Monoclinic FeTe5 from first principles

FeTe5 was modelled from MnTe5 (Cmmm) by replacing Mn by Fe.

Method
PBEsol: plane-wave DFT, gave the structure

Computing times, on virtual CPUs of a shared AMD EPYC server
Method | k-points | One run
PBEsol | 5×5×5 | 1.7 min on 2 CPUs
r2SCAN | 5×5×5 | 3.3 min on 2 CPUs
HSE06 | 5×5×5 | 4.3 min on 16 CPUs
PBEsol+DMFT (w2dynamics) | 6×6×6 | not given
One run is the wall time to compute the 12-atom cell from scratch, at fixed geometry with those k-points, plus any analysis of its bands, orbitals and charges, which differs between methods. DMFT's k-points and times are for primitive cells, which can have fewer atoms, and one run covers its bands and all the iterations of its loop.

The density of states is a broadened average over interpolated bands, and can be 20% or more from the value at the Fermi level itself. Bulk FeTe5 was computed with one antiparallel order, which can lower its symmetry. At its relaxed geometry under PBEsol, the parallel order ends within 15 meV per magnetic atom, so the true order is left open.

Properties
Property | PBEsol
Formation energy (eV/atom) | 0.069
Spin moment per atom (μB) | 0.15
Volume per atom (Å³) | 27.71
Density of states within 0.4 eV of E_F (states/eV per atom) | 0.77

It has no band gap in PBEsol, and the states at the Fermi level are mainly Fe d and Te p. The machine-learned potential SevenNet-l3i5 has no result, as it relaxes the parent to another structure. Dynamical mean-field theory (PBEsol+DMFT in w2dynamics; U = 6.6 eV and J = 0.82 eV on Fe d; a static U of 2 eV on Te p) describes the paramagnet at 600 K. Such results depend on U and J, and some true Mott insulators stay metals. The paramagnet is a bad metal, in which d electrons of Fe scatter too strongly to form quasiparticles, so it has no mass enhancement. It has unscreened d moments of up to 2.1 μB.

Stability
At 0 K, PBEsol finds almost no stiffness against one strain. r2SCAN in a DFT program and the hybrid HSE06 in a DFT program relax the crystal into a higher symmetry, or very nearly so. In PBEsol it is unstable against its elements.

Structure
The crystal is monoclinic (C2/m). Its primitive cell in POSCAR format:
FeTe5
1.0
-3.851 0.0104 -6.0603
-3.851 0.0104 6.0603
-1.9454 7.1292 0
Fe Te
2 10
Direct
0 0 0
0.5 0.5 0
0.7901 0.2099 0
0.8093 0.8093 0.7617
0.6876 0.6876 0.239
0.5809 0.0818 0.6742
0.4191 0.9182 0.3258
0.2099 0.7901 0
0.3124 0.3124 0.761
0.1907 0.1907 0.2383
0.0818 0.5809 0.6742
0.9182 0.4191 0.3258